Relaxed structures: WS2

A uniaxial stress strained WS2 along [1-100]. Positive strain is tensile. The atoms and the rest of the lattice relaxed, so that the only stress is the imposed one.

WS2 (R3m), relaxed in HSE06+D3 (VASP):
{"group": "R3m", "cell": {"a": 3.144, "c": 18.926}, "sites": [["S", "3a", 0, 0, 0.2518], ["S", "3a", 0, 0, 0.4162], ["W", "3a", 0, 0, 0.0007]]}

WS2 (R3m), +0.5% uniaxial strain along [1-100], relaxed in HSE06+D3 (VASP):
{"group": "Cm", "cell": {"a": 5.474, "b": 3.141, "c": 6.558, "beta": 106.09}, "sites": [["S", "2a", 0.252, 0, 0.7554], ["S", "2a", 0.4158, 0, 0.2487], ["W", "2a", 0.0009, 0, 0.002]]}

WS2 (R3m), +0.5% uniaxial strain along [1-100], relaxed in rev-vdW-DF2 (Quantum ESPRESSO):
{"group": "Cm", "cell": {"a": 5.525, "b": 3.17, "c": 6.439, "beta": 106.56}, "sites": [["S", "2a", 0.2491, 0, 0.747], ["S", "2a", 0.4186, 0, 0.2571], ["W", "2a", 0.0009, 0, 0.002]]}

WS2 (R3m), +0.5% uniaxial strain along [1-100], relaxed in r2SCAN+D3(BJ) (VASP):
{"group": "Cm", "cell": {"a": 5.52, "b": 3.167, "c": 6.445, "beta": 106.5}, "sites": [["S", "2a", 0.2503, 0, 0.75], ["S", "2a", 0.4175, 0, 0.2541], ["W", "2a", 0.0009, 0, 0.002]]}

WS2 (R3m), +1% uniaxial strain along [1-100], relaxed in HSE06+D3 (VASP):
{"group": "Cm", "cell": {"a": 5.501, "b": 3.138, "c": 6.556, "beta": 106.07}, "sites": [["S", "2a", 0.2525, 0, 0.7557], ["S", "2a", 0.4151, 0, 0.2484], ["W", "2a", 0.0011, 0, 0.002]]}

WS2 (R3m), +1% uniaxial strain along [1-100], relaxed in rev-vdW-DF2 (Quantum ESPRESSO):
{"group": "Cm", "cell": {"a": 5.552, "b": 3.167, "c": 6.432, "beta": 106.56}, "sites": [["S", "2a", 0.2496, 0, 0.7471], ["S", "2a", 0.418, 0, 0.257], ["W", "2a", 0.0011, 0, 0.002]]}

WS2 (R3m), +1% uniaxial strain along [1-100], relaxed in r2SCAN+D3(BJ) (VASP):
{"group": "Cm", "cell": {"a": 5.547, "b": 3.164, "c": 6.439, "beta": 106.53}, "sites": [["S", "2a", 0.2506, 0, 0.75], ["S", "2a", 0.4171, 0, 0.2541], ["W", "2a", 0.0011, 0, 0.002]]}

WS2 (R3m), +1.5% uniaxial strain along [1-100], relaxed in HSE06+D3 (VASP):
{"group": "Cm", "cell": {"a": 5.528, "b": 3.135, "c": 6.542, "beta": 106.14}, "sites": [["S", "2a", 0.2526, 0, 0.7554], ["S", "2a", 0.4148, 0, 0.2486], ["W", "2a", 0.0013, 0, 0.002]]}

WS2 (R3m), +1.5% uniaxial strain along [1-100], relaxed in rev-vdW-DF2 (Quantum ESPRESSO):
{"group": "Cm", "cell": {"a": 5.58, "b": 3.164, "c": 6.425, "beta": 106.6}, "sites": [["S", "2a", 0.2498, 0, 0.7472], ["S", "2a", 0.4175, 0, 0.257], ["W", "2a", 0.0014, 0, 0.002]]}

WS2 (R3m), +1.5% uniaxial strain along [1-100], relaxed in r2SCAN+D3(BJ) (VASP):
{"group": "Cm", "cell": {"a": 5.575, "b": 3.161, "c": 6.434, "beta": 106.57}, "sites": [["S", "2a", 0.2508, 0, 0.7502], ["S", "2a", 0.4166, 0, 0.254], ["W", "2a", 0.0013, 0, 0.002]]}

WS2 (R3m), +1.5% uniaxial strain along [1-100], other dimensions held, relaxed in HSE06+D3 (VASP):
{"group": "Cm", "cell": {"a": 5.528, "b": 3.144, "c": 6.573, "beta": 106.28}, "sites": [["S", "2a", 0.252, 0, 0.7566], ["S", "2a", 0.4155, 0, 0.2474], ["W", "2a", 0.0012, 0, 0.002]]}

WS2 (R3m), +1.5% uniaxial strain along [1-100], other dimensions held, relaxed in rev-vdW-DF2 (Quantum ESPRESSO):
{"group": "Cm", "cell": {"a": 5.58, "b": 3.174, "c": 6.453, "beta": 106.75}, "sites": [["S", "2a", 0.2492, 0, 0.7482], ["S", "2a", 0.4183, 0, 0.2559], ["W", "2a", 0.0012, 0, 0.002]]}

WS2 (R3m), +1.5% uniaxial strain along [1-100], other dimensions held, relaxed in r2SCAN+D3(BJ) (VASP):
{"group": "Cm", "cell": {"a": 5.575, "b": 3.171, "c": 6.459, "beta": 106.72}, "sites": [["S", "2a", 0.2502, 0, 0.7511], ["S", "2a", 0.4174, 0, 0.253], ["W", "2a", 0.0012, 0, 0.002]]}
